Crystal record: Ca2CdIn (P4/mmm)

This crystal was built from Ca2AgIn (P4/mmm) by replacing Ag by Cd.

How was it computed?
The geometry is from r2SCAN (our DFT code, 500 eV cutoff) under symmetry constraints. Values from PBEsol (our DFT code) follow a separate relaxation.

Computing times, on virtual CPUs of a shared AMD EPYC server
Method | k-points | One run
r2SCAN (our DFT code) | 10×10×4 | 21 s on 1 CPU
r2SCAN (VASP) | 10×10×4 | not given
PBEsol (our DFT code) | 10×10×4 | 22 s on 1 CPU
LAK (VASP) | 10×10×4 | not given
r2SCAN-L (VASP) | 10×10×4 | not given
HSE06 (our DFT code) | 8×8×3 | 37 s on 2 CPUs
HSEsol (our DFT code) | 8×8×3 | 39 s on 2 CPUs
One run is the wall time to compute the 4-atom cell from scratch, at fixed geometry with those k-points, plus any analysis of its bands, orbitals and charges, which differs between methods.

The plasma energy is the unscreened one, from the bands' slopes on the Fermi surface, which was sampled on a fine grid of its own, and not on the k-mesh. It is not the plasmon's energy, which is shifted by transitions between bands. Among metals that have been measured, Drude fits to optical data mostly come within 10% of such values for simple and noble metals. They are up to about 40% lower for transition metals and their compounds, and lower still for strongly correlated ones. The mean over directions is a root mean square. The product ρλ of resistivity and mean free path follows from the Fermi surface alone, which was sampled on a fine grid of its own, and not on the k-mesh. It assumes one mean free path λ for all electrons, and gives neither ρ nor λ by itself. The smaller it is, the less resistivity a thin film's or wire's surfaces add. As a guide to real films it is rough: among metals that have been measured, fits to resistivity against thickness match it for some, and are larger for most, at times tenfold. The mean over directions is a harmonic one.

What does the calculation predict?
Property | r2SCAN | PBEsol
Formation energy (eV/atom) | −0.481 | −0.438
Volume per atom (Å³) | 27.99 | 27.00
Drude plasma energy (mean over directions), in eV | 5.55 | 5.36
Resistivity times mean free path, ρλ (mean over directions), in 10⁻¹⁶ Ω m² | 13.9 | 13.8

It has no band gap in r2SCAN. It has none in HSE06 or HSEsol either.

What is known of its stability?
At 0 K, PBEsol finds an imaginary vibration in a supercell of 128 atoms, which may only come from too few k-points.

Where are the atoms?
The crystal is tetragonal (P4/mmm). Its primitive cell in fractional coordinates:
a, b, c = 3.72, 3.72, 8.088 Å; α, β, γ = 90°, 90°, 90°
Ca 0 0 0.2458
Ca 0 0 0.7542
Cd 0.5 0.5 0
In 0.5 0.5 0.5